Relaxed structures: In3AlBi4

In In3AlBi4, every Bi atom was replaced by P or As. Each began in the structure of In3AlBi4, and the atoms and the lattice relaxed within its symmetry.

In3AlBi4 (Pm), relaxed in r2SCAN+SOC (our DFT code):
{"group": "Pm", "cell": {"a": 7.734, "b": 4.707, "c": 8.162, "beta": 90.01}, "sites": [["Al", "1b", 0.4854, 0.5, 0.8332], ["Bi", "1a", 0.3711, 0, 0.6794], ["Bi", "1a", 0.8663, 0, 0.3351], ["Bi", "1b", 0.3669, 0.5, 0.1537], ["Bi", "1b", 0.8453, 0.5, 0.8313], ["In", "1a", 0.4871, 0, 0.3343], ["In", "1a", 0.9903, 0, 0.6716], ["In", "1b", 0.9876, 0.5, 0.1613]]}

In3AlP4 (Pm), relaxed in rMS-RPBEl (VASP):
{"group": "Pm", "cell": {"a": 6.761, "b": 4.119, "c": 7.131, "beta": 90.08}, "sites": [["Al", "1b", 0.4873, 0.5, 0.834], ["In", "1a", 0.4865, 0, 0.3353], ["In", "1a", 0.9905, 0, 0.6715], ["In", "1b", 0.9868, 0.5, 0.1605], ["P", "1a", 0.3732, 0, 0.6838], ["P", "1a", 0.8662, 0, 0.3344], ["P", "1b", 0.3674, 0.5, 0.1505], ["P", "1b", 0.8421, 0.5, 0.8301]]}

In3AlP4 (Pm), relaxed in HSE06 (our DFT code):
{"group": "Pm", "cell": {"a": 6.709, "b": 4.086, "c": 7.083, "beta": 90.05}, "sites": [["Al", "1b", 0.4866, 0.5, 0.8335], ["In", "1a", 0.4874, 0, 0.3342], ["In", "1a", 0.9894, 0, 0.672], ["In", "1b", 0.9878, 0.5, 0.161], ["P", "1a", 0.3724, 0, 0.6825], ["P", "1a", 0.8668, 0, 0.3349], ["P", "1b", 0.3678, 0.5, 0.1505], ["P", "1b", 0.8419, 0.5, 0.8314]]}

In3AlAs4 (Pm), relaxed in rMS-RPBEl (VASP):
{"group": "Pm", "cell": {"a": 7.008, "b": 4.261, "c": 7.39, "beta": 90.02}, "sites": [["Al", "1b", 0.4865, 0.5, 0.8327], ["As", "1a", 0.3717, 0, 0.6811], ["As", "1a", 0.8664, 0, 0.3355], ["As", "1b", 0.3675, 0.5, 0.1507], ["As", "1b", 0.8428, 0.5, 0.8323], ["In", "1a", 0.4876, 0, 0.3333], ["In", "1a", 0.9892, 0, 0.6721], ["In", "1b", 0.9883, 0.5, 0.1623]]}

In3AlAs4 (Pm), relaxed in HSE06 (our DFT code):
{"group": "Pm", "cell": {"a": 6.953, "b": 4.231, "c": 7.334, "beta": 90.04}, "sites": [["Al", "1b", 0.4867, 0.5, 0.8334], ["As", "1a", 0.372, 0, 0.6818], ["As", "1a", 0.8664, 0, 0.335], ["As", "1b", 0.3673, 0.5, 0.1512], ["As", "1b", 0.8428, 0.5, 0.8313], ["In", "1a", 0.4873, 0, 0.3342], ["In", "1a", 0.9897, 0, 0.6719], ["In", "1b", 0.9877, 0.5, 0.1612]]}
